Relaxed structures: Ir2Pt3

In Ir2Pt3, every Ir atom was replaced by Co, Zn or Rh. Each began in the structure of Ir2Pt3, and the atoms and the lattice relaxed within its symmetry.

Ir2Pt3 (R-3m), relaxed in PBEsol (VASP):
{"group": "R-3m", "cell": {"a": 2.743, "c": 33.702}, "sites": [["Ir", "6c", 0, 0, 0.1982], ["Pt", "3a", 0, 0, 0], ["Pt", "6c", 0, 0, 0.4019]]}

Ir2Pt3 (R-3m), relaxed in TM (VASP):
{"group": "R-3m", "cell": {"a": 2.745, "c": 33.698}, "sites": [["Ir", "6c", 0, 0, 0.1982], ["Pt", "3a", 0, 0, 0], ["Pt", "6c", 0, 0, 0.4019]]}

Co2Pt3 (R-3m), spin-polarized, relaxed in PBEsol (VASP):
{"group": "R-3m", "cell": {"a": 2.68, "c": 32.471}, "sites": [["Co", "6c", 0, 0, 0.1952], ["Pt", "3a", 0, 0, 0], ["Pt", "6c", 0, 0, 0.4069]]}

Zn2Pt3 (R-3m), relaxed in PBEsol (VASP):
{"group": "R-3m", "cell": {"a": 2.766, "c": 32.893}, "sites": [["Pt", "3a", 0, 0, 0], ["Pt", "6c", 0, 0, 0.4042], ["Zn", "6c", 0, 0, 0.1994]]}

Rh2Pt3 (R-3m), relaxed in PBEsol (VASP) (doubtful: two programs disagree under PBEsol):
{"group": "R-3m", "cell": {"a": 2.728, "c": 33.583}, "sites": [["Pt", "3a", 0, 0, 0], ["Pt", "6c", 0, 0, 0.4025], ["Rh", "6c", 0, 0, 0.1979]]}

Rh2Pt3 (R-3m), relaxed in TM (VASP):
{"group": "R-3m", "cell": {"a": 2.736, "c": 33.647}, "sites": [["Pt", "3a", 0, 0, 0], ["Pt", "6c", 0, 0, 0.4021], ["Rh", "6c", 0, 0, 0.1982]]}

Co2Pt3 (R-3m), held on the lattice of Ir2Pt3, spin-polarized, relaxed in r2SCAN (VASP):
{"group": "R-3m", "cell": {"a": 2.76, "c": 33.925}, "sites": [["Co", "6c", 0, 0, 0.1961], ["Pt", "3a", 0, 0, 0], ["Pt", "6c", 0, 0, 0.4071]]}

Co2Pt3 (R-3m), held on the lattice of Ir2Pt3, spin-polarized, relaxed in PBEsol (VASP):
{"group": "R-3m", "cell": {"a": 2.743, "c": 33.702}, "sites": [["Co", "6c", 0, 0, 0.1953], ["Pt", "3a", 0, 0, 0], ["Pt", "6c", 0, 0, 0.4071]]}
